Relaxed structures: Ag2O

Films of Ag2O with (111) faces were cut to different thicknesses. Each has the bulk's composition, and bare surfaces. The in-plane lattice was held at the bulk's, and all atoms relaxed.

The (111) surface of Ag2O (Pn-3m), 5.4 Å film, relaxed in LDA:
12
Lattice="6.5577 0 0 -3.2789 5.6792 0 0 0 17.0158" pbc="T T F"
O 3.279 1.893 6.468
Ag 0 3.786 7.119
Ag 1.69 0.976 7.239
Ag 4.868 0.976 7.239
Ag 3.279 3.728 7.239
O 0 0 7.779
O 0 3.786 9.236
Ag 3.279 0.058 9.777
Ag 1.69 2.811 9.777
Ag 4.868 2.811 9.777
Ag 0 0 9.897
O 3.279 1.893 10.548

The (111) surface of Ag2O (Pn-3m), 8.0 Å film, relaxed in LDA:
18
Lattice="6.5577 0 0 -3.2789 5.6792 0 0 0 19.6929" pbc="T T F"
O 3.279 1.893 6.536
Ag 0 3.786 7.041
Ag 1.702 0.983 7.334
Ag 4.856 0.983 7.334
Ag 3.279 3.714 7.334
O 0 0 7.823
O 0 3.786 9.129
Ag 0 0 9.846
Ag 3.279 0 9.846
Ag -1.639 2.84 9.846
Ag 1.639 2.84 9.846
O 3.279 1.893 10.564
O 0 0 11.87
Ag 0 1.965 12.359
Ag -1.577 4.696 12.359
Ag 1.577 4.696 12.359
Ag 3.279 1.893 12.652
O 0 3.786 13.157

The (111) surface of Ag2O (Pn-3m), 10.7 Å film, relaxed in LDA:
24
Lattice="6.5577 0 0 -3.2789 5.6792 0 0 0 22.3701" pbc="T T F"
O 3.279 1.893 6.527
Ag 0 3.786 7.073
Ag 1.704 0.984 7.319
Ag 4.854 0.984 7.319
Ag 3.279 3.712 7.319
O 0 0 7.785
O 0 3.786 9.168
Ag 0 0 9.802
Ag -1.626 2.847 9.902
Ag 1.626 2.847 9.902
Ag 0 5.664 9.902
O 3.279 1.893 10.562
O 0 0 11.808
Ag 0 1.908 12.468
Ag -1.626 4.725 12.468
Ag 1.626 4.725 12.468
Ag 3.279 1.893 12.568
O 0 3.786 13.202
O 3.279 1.893 14.586
Ag 1.575 0.91 15.051
Ag 4.982 0.91 15.051
Ag 3.279 3.86 15.051
Ag 0 3.786 15.297
O 0 0 15.843
